Relaxed structures: Ag2BiO3

Shear strain was applied to Ag2BiO3 between [100] and [010]. The strain is the decrease of the right angle between them, in hundredths of a radian. Only the atoms relaxed in the strained cells.

Ag2BiO3 (Pc), relaxed in r2SCAN:
{"group": "Pc", "cell": {"a": 6.043, "b": 6.299, "c": 11.337, "beta": 122.21}, "sites": [["Ag", "2a", 0.2498, 0.251, 0.5045], ["Ag", "2a", 0.718, 0.0039, 0.7475], ["Ag", "2a", 0.7564, 0.249, 0.5045], ["Ag", "2a", 0.7741, 0.4962, 0.7474], ["Bi", "2a", 0.1017, 0.25, 0.1031], ["Bi", "2a", 0.3921, 0.25, 0.8936], ["O", "2a", 0.1166, 0.0657, 0.9444], ["O", "2a", 0.1456, 0.4639, 0.2554], ["O", "2a", 0.3622, 0.0359, 0.2553], ["O", "2a", 0.3679, 0.4286, 0.0665], ["O", "2a", 0.7621, 0.0714, 0.0664], ["O", "2a", 0.7693, 0.4343, 0.9444]]}

Ag2BiO3 (Pc), +1.12% shear strain between [100] and [010], relaxed in r2SCAN:
24
Lattice="-6.0431 -0.0341 0.0007 0.035 6.3005 0 -0.0114 -0.0001 -9.5859" pbc="T T T"
Ag -4.544 4.693 -9.545
Ag -1.484 4.727 -9.541
O -1.841 0.446 -8.946
O -4.224 2.672 -8.946
Bi -0.01 1.576 -8.598
Ag -2.856 3.164 -7.223
Ag -3.172 6.254 -7.219
O -5.405 0.187 -7.142
O -0.658 2.925 -7.137
Bi 0.011 4.724 -5.814
O -4.059 3.536 -5.319
O -1.96 5.876 -5.324
Ag -1.536 1.57 -4.752
Ag -4.516 1.543 -4.748
O -1.18 3.586 -4.159
O -4.838 5.829 -4.159
Bi -3.009 4.708 -3.802
Ag -0.185 0.019 -2.413
Ag -5.866 3.095 -2.416
O -3.671 3.368 -2.338
O -2.345 6.052 -2.344
Bi -3.022 1.559 -1.02
O -4.993 0.391 -0.538
O -1.05 2.73 -0.535

Ag2BiO3 (Pc), +1.12% shear strain between [100] and [010], relaxed in PBEsol (doubtful: it relaxed to a cell whose proportions differ from the given one's by over 8%):
24
Lattice="-6.0411 -0.0338 0.0005 0.035 6.2455 0 -0.0118 -0.0001 -9.5415" pbc="T T T"
Ag -4.546 4.657 -9.501
Ag -1.481 4.68 -9.498
O -1.844 0.417 -8.894
O -4.219 2.674 -8.894
Bi -0.011 1.562 -8.551
Ag -2.853 3.156 -7.209
Ag -3.173 6.18 -7.205
O -5.373 0.174 -7.081
O -0.689 2.911 -7.075
Bi 0.012 4.682 -5.791
O -4.067 3.49 -5.317
O -1.95 5.84 -5.321
Ag -4.512 1.534 -4.724
Ag -1.538 1.551 -4.728
O -1.175 3.53 -4.129
O -4.841 5.802 -4.129
Bi -3.008 4.667 -3.779
Ag -0.187 0.04 -2.419
Ag -5.861 3.048 -2.422
O -3.699 3.327 -2.3
O -2.315 6.012 -2.306
Bi -3.021 1.546 -1.019
O -4.982 0.373 -0.558
O -1.059 2.719 -0.555

Ag2BiO3 (Pc), +2.25% shear strain between [100] and [010], relaxed in r2SCAN:
24
Lattice="-6.0431 -0.0686 0.0007 0.0703 6.3005 0 -0.0114 -0.0001 -9.5859" pbc="T T T"
Ag -4.518 4.665 -9.545
Ag -1.458 4.719 -9.541
O -1.832 0.441 -8.943
O -4.215 2.643 -8.943
Bi -0.002 1.576 -8.598
Ag -2.842 3.15 -7.229
Ag -3.132 6.234 -7.225
O -5.403 0.144 -7.146
O -0.643 2.933 -7.141
Bi 0.038 4.724 -5.814
O -4.032 3.51 -5.315
O -1.933 5.868 -5.319
Ag -1.528 1.559 -4.752
Ag -4.506 1.52 -4.748
O -1.153 3.573 -4.161
O -4.811 5.807 -4.162
Bi -2.982 4.69 -3.801
Ag -0.188 0.012 -2.405
Ag -5.845 3.067 -2.407
O -3.651 3.352 -2.338
O -2.311 6.032 -2.342
Bi -3.013 1.542 -1.019
O -4.983 0.366 -0.543
O -1.043 2.72 -0.539

Ag2BiO3 (Pc), +2.25% shear strain between [100] and [010], relaxed in PBEsol (doubtful: it relaxed to a cell whose proportions differ from the given one's by over 8%):
24
Lattice="-6.0411 -0.068 0.0005 0.0703 6.2455 0 -0.0118 -0.0001 -9.5415" pbc="T T T"
Ag -4.519 4.629 -9.499
Ag -1.455 4.674 -9.498
O -1.836 0.412 -8.892
O -4.21 2.643 -8.891
Bi -0.002 1.561 -8.553
Ag -2.839 3.146 -7.216
Ag -3.134 6.162 -7.211
O -5.372 0.133 -7.084
O -0.672 2.916 -7.078
Bi 0.038 4.682 -5.792
O -4.04 3.463 -5.312
O -1.924 5.831 -5.317
Ag -4.502 1.51 -4.721
Ag -1.531 1.54 -4.727
O -1.15 3.516 -4.133
O -4.814 5.78 -4.133
Bi -2.981 4.649 -3.779
Ag -0.19 0.038 -2.411
Ag -5.841 3.018 -2.415
O -3.681 3.314 -2.298
O -2.281 5.991 -2.306
Bi -3.012 1.529 -1.019
O -4.972 0.347 -0.562
O -1.05 2.711 -0.559

Ag2BiO3 (Pc), +3.38% shear strain between [100] and [010], relaxed in r2SCAN:
24
Lattice="-6.0431 -0.103 0.0007 0.1056 6.3005 0 -0.0114 -0.0002 -9.5859" pbc="T T T"
Ag -4.49 4.637 -9.544
Ag -1.432 4.713 -9.54
O -1.824 0.437 -8.941
O -4.205 2.612 -8.94
Bi 0.007 1.575 -8.601
Ag -2.828 3.135 -7.236
Ag -3.094 6.213 -7.233
O -5.4 0.109 -7.148
O -0.627 2.934 -7.143
Bi 0.064 4.723 -5.815
O -4.005 3.483 -5.312
O -1.908 5.86 -5.316
Ag -1.52 1.549 -4.751
Ag -4.497 1.495 -4.746
O -1.127 3.56 -4.165
O -4.786 5.785 -4.165
Bi -2.956 4.673 -3.802
Ag -0.191 0.001 -2.396
Ag -5.825 3.044 -2.399
O -3.634 3.344 -2.334
O -2.276 6.008 -2.342
Bi -3.004 1.525 -1.019
O -4.973 0.339 -0.547
O -1.034 2.712 -0.543

Ag2BiO3 (Pc), +3.38% shear strain between [100] and [010], relaxed in PBEsol (doubtful: it relaxed to a cell whose proportions differ from the given one's by over 8%):
24
Lattice="-6.0411 -0.1021 0.0005 0.1056 6.2455 0 -0.0118 -0.0002 -9.5415" pbc="T T T"
Ag -4.49 4.602 -9.502
Ag -1.429 4.667 -9.498
O -1.827 0.408 -8.888
O -4.2 2.614 -8.887
Bi 0.007 1.562 -8.554
Ag -2.824 3.129 -7.221
Ag -3.096 6.136 -7.219
O -5.37 0.093 -7.087
O -0.656 2.923 -7.082
Bi 0.064 4.682 -5.793
O -4.014 3.438 -5.308
O -1.898 5.824 -5.313
Ag -4.493 1.487 -4.722
Ag -1.524 1.53 -4.726
O -1.125 3.503 -4.136
O -4.787 5.76 -4.136
Bi -2.955 4.633 -3.777
Ag -0.192 0.027 -2.403
Ag -5.821 2.992 -2.408
O -3.663 3.306 -2.293
O -2.245 5.967 -2.302
Bi -3.003 1.512 -1.018
O -4.963 0.323 -0.567
O -1.041 2.702 -0.564
